Relaxed structures: WTi3C4

The amount of B in WTi3C4 was varied, by putting it in place of one C atom (next to 6 Ti) in cells of 32 and 8 atoms. In each cell the atoms and the lattice relaxed.

B substituting for C (next to 6 Ti) in WTi3C4 (R-3m), 6.25% B, relaxed in PBE (Quantum ESPRESSO):
{"group": "R3m", "cell": {"a": 6.143, "c": 30.249}, "sites": [["B", "3a", 0, 0, 0.1251], ["C", "3a", 0, 0, 0.3747], ["C", "3a", 0, 0, 0.6248], ["C", "3a", 0, 0, 0.8754], ["C", "9b", 0.0004, 0.5002, 0.3749], ["C", "9b", 0.1667, 0.3334, 0.9584], ["C", "9b", 0.1668, 0.3336, 0.4583], ["C", "9b", 0.167, 0.3339, 0.2086], ["Ti", "3a", 0, 0, 0.2494], ["Ti", "3a", 0, 0, 0.4998], ["Ti", "3a", 0, 0, 0.751], ["Ti", "9b", 0.0012, 0.5006, 0.2494], ["Ti", "9b", 0.0046, 0.5023, 0.5006], ["Ti", "9b", 0.1688, 0.3376, 0.0832], ["W", "3a", 0, 0, 0.9998], ["W", "9b", 0.1677, 0.3354, 0.3333]]}

B substituting for C (next to 6 Ti) in WTi3C4 (R-3m), 25% B, relaxed in PBE (Quantum ESPRESSO):
8
Lattice="-3.0799 0 0 -1.5399 -2.6673 0 1.5399 0.8891 10.2424" pbc="T T T"
W 0 0 0.02
C -1.54 -0.889 1.27
Ti -3.08 -1.778 2.565
C 0 0 3.791
Ti -1.54 -0.889 5.034
B -3.08 -1.778 6.399
Ti 0 0 7.775
C -1.54 -0.889 8.995

B substituting for C (next to 6 Ti) in WTi3C4 (R-3m), 25% B, relaxed in r2SCAN (VASP):
8
Lattice="-3.0791 0 0 -1.5395 -2.6666 0 1.5395 0.8889 10.2254" pbc="T T T"
W 0 0 0.019
C -1.54 -0.889 1.264
Ti -3.079 -1.778 2.562
C 0 0 3.781
Ti -1.54 -0.889 5.033
B -3.079 -1.778 6.389
Ti 0 0 7.758
C -1.54 -0.889 8.984
